Pb2BiAsO6 (P4/mmm)

Pb2BiAsO6 was derived from Pb2BiVO6 (P4/mmm; itself made from PbTiO3 by substitution) by replacing V by As.

Method
We optimised the atoms and lattice with plane-wave PBEsol, keeping the symmetry. For comparison we relaxed it with the machine-learned potential MACE-MPA-0.

Computing times, on virtual CPUs of a shared Intel Xeon (Granite Rapids) server
Method | k-points | One run
PBEsol | 8×8×4 | 80 s on 1 CPU
r2SCAN | 8×8×4 | 62 s on 1 CPU
HSE06 | 4×4×2 | 3.9 min on 1 CPU
MACE-MPA-0 | n/a | under 1 s on 1 CPU
One run is the wall time to compute the 10-atom cell from scratch, at fixed geometry with those k-points, plus any analysis of its bands, orbitals and charges, which differs between methods.

A machine-learned potential finds that this structure, once disturbed, distorts and gains at least 263 meV per atom. The density of states is a broadened average over interpolated bands, and can be 20% or more from the value at the Fermi level itself.

Structure
{"space_group": "P4/mmm (No. 123)", "abc_angstrom": [4.167, 4.167, 8.216], "angles": [90, 90, 90], "sites": [["O", "2f", 0, 0.5, 0], ["O", "2h", 0.5, 0.5, 0.231], ["O", "2e", 0, 0.5, 0.5], ["As", "1c", 0.5, 0.5, 0], ["Pb", "2g", 0, 0, 0.2234], ["Bi", "1d", 0.5, 0.5, 0.5]]}

Stability
At 0 K, MACE-MPA-0 finds it unstable, with imaginary vibration at the zone centre (down to 310i cm⁻¹).

Properties
Property | Method and value
Formation energy (eV/atom) | PBEsol gives −0.980
Volume per atom (Å³) | PBEsol gives 14.27, MACE-MPA-0 gives 15.06
Density of states at E_F (states/eV per atom) | PBEsol gives 0.18

It has no band gap in PBEsol.